Relaxed structures: Ga2Al3O8

A uniaxial stress strained Ga2Al3O8 along [100]. Positive strain is tensile. Indices refer to the conventional cell of the ordered crystal (C2/m). The atoms and the rest of the lattice relaxed, so that the only stress is the imposed one.

Ga2Al3O8 (C2/m), relaxed in PBEsol (VASP):
{"group": "C2/m", "cell": {"a": 9.723, "b": 5.728, "c": 4.913, "beta": 111.8}, "sites": [["Al", "2a", 0, 0, 0], ["Al", "4h", 0, 0.259, 0.5], ["Ga", "4i", 0.1836, 0.5, 0.1433], ["O", "4i", 0.1105, 0, 0.744], ["O", "4i", 0.113, 0.5, 0.7353], ["O", "8j", 0.1102, 0.2357, 0.2567]]}

Ga2Al3O8 (C2/m), -0.5% uniaxial strain along [100], relaxed in r2SCAN (VASP):
{"group": "C2/m", "cell": {"a": 9.697, "b": 5.72, "c": 4.898, "beta": 111.49}, "sites": [["Al", "2a", 0, 0, 0], ["Al", "4h", 0, 0.2589, 0.5], ["Ga", "4i", 0.1842, 0.5, 0.1426], ["O", "4i", 0.11, 0, 0.7434], ["O", "4i", 0.1125, 0.5, 0.7338], ["O", "8j", 0.1095, 0.2355, 0.2553]]}

Ga2Al3O8 (C2/m), -0.5% uniaxial strain along [100], relaxed in PBEsol (VASP):
{"group": "C2/m", "cell": {"a": 9.675, "b": 5.737, "c": 4.913, "beta": 111.54}, "sites": [["Al", "2a", 0, 0, 0], ["Al", "4h", 0, 0.2589, 0.5], ["Ga", "4i", 0.1831, 0.5, 0.1415], ["O", "4i", 0.1104, 0, 0.7432], ["O", "4i", 0.1131, 0.5, 0.7343], ["O", "8j", 0.1103, 0.2355, 0.2558]]}

Ga2Al3O8 (C2/m), -1% uniaxial strain along [100], relaxed in r2SCAN (VASP):
{"group": "C2/m", "cell": {"a": 9.649, "b": 5.729, "c": 4.897, "beta": 111.23}, "sites": [["Al", "2a", 0, 0, 0], ["Al", "4h", 0, 0.2588, 0.5], ["Ga", "4i", 0.1839, 0.5, 0.1416], ["O", "4i", 0.1099, 0, 0.7427], ["O", "4i", 0.1125, 0.5, 0.7332], ["O", "8j", 0.1098, 0.2353, 0.2546]]}

Ga2Al3O8 (C2/m), -1% uniaxial strain along [100], relaxed in PBEsol (VASP):
{"group": "C2/m", "cell": {"a": 9.626, "b": 5.745, "c": 4.913, "beta": 111.26}, "sites": [["Al", "2a", 0, 0, 0], ["Al", "4h", 0, 0.2588, 0.5], ["Ga", "4i", 0.1827, 0.5, 0.1398], ["O", "4i", 0.1104, 0, 0.7425], ["O", "4i", 0.1132, 0.5, 0.7333], ["O", "8j", 0.1105, 0.2354, 0.2548]]}

Ga2Al3O8 (C2/m), -1.5% uniaxial strain along [100], relaxed in r2SCAN (VASP):
{"group": "C2/m", "cell": {"a": 9.6, "b": 5.738, "c": 4.896, "beta": 110.96}, "sites": [["Al", "2a", 0, 0, 0], ["Al", "4h", 0, 0.2587, 0.5], ["Ga", "4i", 0.1835, 0.5, 0.1402], ["O", "4i", 0.1098, 0, 0.7419], ["O", "4i", 0.1126, 0.5, 0.7324], ["O", "8j", 0.11, 0.2351, 0.2537]]}

Ga2Al3O8 (C2/m), -1.5% uniaxial strain along [100], relaxed in PBEsol (VASP):
{"group": "C2/m", "cell": {"a": 9.577, "b": 5.754, "c": 4.913, "beta": 110.98}, "sites": [["Al", "2a", 0, 0, 0], ["Al", "4h", 0, 0.2586, 0.5], ["Ga", "4i", 0.1822, 0.5, 0.138], ["O", "4i", 0.1103, 0, 0.7417], ["O", "4i", 0.1132, 0.5, 0.7323], ["O", "8j", 0.1107, 0.2352, 0.2538]]}

Ga2Al3O8 (C2/m), -1.5% uniaxial strain along [100], other dimensions held, relaxed in r2SCAN (VASP):
{"group": "C2/m", "cell": {"a": 9.6, "b": 5.712, "c": 4.888, "beta": 111.46}, "sites": [["Al", "2a", 0, 0, 0], ["Al", "4h", 0, 0.2587, 0.5], ["Ga", "4i", 0.1837, 0.5, 0.1419], ["O", "4i", 0.1097, 0, 0.7431], ["O", "4i", 0.1131, 0.5, 0.7334], ["O", "8j", 0.1104, 0.235, 0.2557]]}

Ga2Al3O8 (C2/m), -1.5% uniaxial strain along [100], other dimensions held, relaxed in PBEsol (VASP):
{"group": "C2/m", "cell": {"a": 9.577, "b": 5.728, "c": 4.903, "beta": 111.51}, "sites": [["Al", "2a", 0, 0, 0], ["Al", "4h", 0, 0.2586, 0.5], ["Ga", "4i", 0.1826, 0.5, 0.1405], ["O", "4i", 0.1102, 0, 0.743], ["O", "4i", 0.1138, 0.5, 0.7337], ["O", "8j", 0.1112, 0.235, 0.256]]}
